Computed properties of LiRhPdZn (F-43m)

LiRhPdZn was derived from MgRhPdZn (F-43m) by replacing Mg by Cd, then replacing Cd by Li.

Method
Structure relaxed by r2SCAN in our DFT code. Also run on that structure: RPA@r2SCAN (VASP). Relaxed separately: the hybrid HSE06 (our DFT code) and PBEsol (our DFT code).

Computing times, on virtual CPUs of a shared AMD EPYC server
Method | k-points | One run
r2SCAN (our DFT code) | 10×10×10 | 22 s on 1 CPU
PBEsol (our DFT code) | 10×10×10 | 15 s on 1 CPU
SCAN+rVV10 (VASP) | 10×10×10 | not given
r2SCAN+rVV10 (our DFT code) | 10×10×10 | 13 s on 1 CPU
HSE06 (our DFT code) | 8×8×8 | 40 s on 2 CPUs
RPA@r2SCAN (VASP) | n/a | not given
PBEsol+DMFT (w2dynamics) | 18×18×18 | not given
One run is the wall time to compute the 4-atom cell from scratch, at fixed geometry with those k-points, plus any analysis of its bands, orbitals and charges, which differs between methods. The RPA's time for a cell covers about twenty starts of its program, on the primitive cell and several k-meshes, which count as one run. DMFT's k-points and times are for primitive cells, which can have fewer atoms, and one run covers its bands and all the iterations of its loop.

The RPA's numerical error is about 5 meV per atom in a crystal with a clear gap and 15 in one without, or at times three times that, so it doesn't resolve smaller differences. HSE06 tends to make a metal's bands too wide and its moments too large, so a GGA is often nearer to measurement. The density of states is a broadened average over interpolated bands, and can be 20% or more from the value at the Fermi level itself.

Properties
Property | Method and value
Formation energy (eV/atom) | r2SCAN gives −0.389, HSE06 gives −0.485, PBEsol gives −0.344, RPA@r2SCAN gives −0.380
Volume per atom (Å³) | r2SCAN gives 13.09, HSE06 gives 13.21, PBEsol gives 12.89
Bulk modulus (GPa) | HSE06 gives 129, PBEsol gives 143
Density of states at E_F (states/eV per atom) | r2SCAN gives 0.49, HSE06 gives 0.38, PBEsol gives 0.53
Shear modulus (GPa) | HSE06 gives 51, PBEsol gives 55
Debye temperature from elasticity (K) | HSE06 gives 340, PBEsol gives 350
Highest phonon at Γ (cm⁻¹) | r2SCAN gives 410, HSE06 gives 407, PBEsol gives 422

It has no band gap in r2SCAN. It has none in HSE06 either. Dynamical mean-field theory (PBEsol+DMFT in w2dynamics; U = 4.5 eV and J = 0.67 eV on Rh d) describes the paramagnet at 600 K. Such results depend on U and J. The paramagnet is a Fermi liquid. It has a mass enhancement of 1.2 and no large unscreened d moment.

Stability
At 0 K, r2SCAN finds no imaginary vibration at the zone centre.

Structure
The crystal is cubic (F-43m). Its primitive cell in POSCAR format:
LiRhPdZn
1.0
0 2.9692 2.9692
2.9692 0 2.9692
2.9692 2.9692 0
Li Zn Rh Pd
1 1 1 1
Direct
0 0 0
0.5 0.5 0.5
0.75 0.75 0.75
0.25 0.25 0.25